Sc4Cr6RuGe6 (I4mm)

The starting structure is that of Sc4Ru7Ge6 (Im-3m), with the Ru on one of its sites replaced by Cr.

VASP relaxed the atoms and the lattice in PBE, with PBE PAW potentials (Sc_sv, Cr_pv, Ge_d, Ru_pv), a 520 eV cutoff, Gaussian smearing of 0.1 eV and 5×5×5 k-points along the computed cell's own vectors. The spins are collinear and spin–orbit coupling is left out, so no moment has an orbital part. An atom's moment is the part within a sphere round it, so the atoms' moments needn't add up to the cell's. In a test, such moments on V to Ni lay typically 0.2 to 0.4 μB from measured ordered moments. In a test, a search of spin orders like the one below ended with antiparallel spins for three in four known antiferromagnets, and with parallel ones for seven in eight ferromagnets.

Computing times, on virtual CPUs of a shared Intel Xeon server
Method | k-points | Work | Runs | Total CPU time
PBE (VASP) | 5×5×5 | 1 cell of 17 atoms, relaxed | 11 | 5.9 h
A total includes any relaxation, mostly from another method's geometry, and further runs for band edges, spin states, other properties or references, whose cells and meshes can differ.

The PBE formation energy is against the pure elements, each relaxed by the same method, and has no fitted corrections. In a test on known compounds, such values lay typically 0.05 eV per atom from measured enthalpies, and over 0.18 in one case of ten. It doesn't show whether the crystal is stable against other compounds.

Property | Method and value
Net spin moment of the 17-atom cell | PBE gives 0.00 μB
Formation energy | PBE gives −0.303 eV/atom
Volume | PBE gives 16.10 Å³ per atom

In PBE the state given has antiparallel spins that cancel, and no gap or one of under 0.1 eV. Its spins started with sizes of 3 μB on Cr. The crystal was first relaxed from a start with parallel spins, and two other patterns of signs were then tried at that geometry. The lower lay 144 meV per atom of Cr below the first state, so it was relaxed in its turn and is the one given. The first had parallel spins, with a net moment of 14.52 μB for this cell. An order that wasn't tried may lie lower. The relaxation kept the symmetry of the atoms and their starting spins. Any distortions of under 0.02 Å were then averaged out. The crystal started in the space group Im-3m and ended in I4mm. That change may belong to this one state at 0 K, and need not be seen in a sample.

The crystal is tetragonal (I4mm). Its 17-atom cell in POSCAR format:
Sc4Cr6RuGe6
1.0
-4.0966 4.0966 4.0781
4.0966 -4.0966 4.0781
4.0966 4.0966 -4.0781
Sc Cr Ge Ru
4 6 6 1
Direct
0.0122 0.0122 0.5385
0.0122 0.4737 0
0.4737 0.0122 0
0.4737 0.4737 0.4615
0.7347 0.2347 0.5
0.7701 0.517 0.2531
0.517 0.2639 0.7469
0.2639 0.517 0.7469
0.2347 0.7347 0.5
0.517 0.7701 0.2531
0.712 0.712 0
0.2879 0.9822 0.3057
0.9822 0.2879 0.3057
0.3301 0.3301 0
0.6765 0.9822 0.6943
0.9822 0.6765 0.6943
0.02 0.02 0

Spin moments in μB, in the same order of atoms:
PBE: 0.00 0.00 0.00 0.00 2.18 2.41 −2.41 2.41 −2.17 −2.41 0.00 0.07 −0.07 0.00 0.07 −0.07 0.00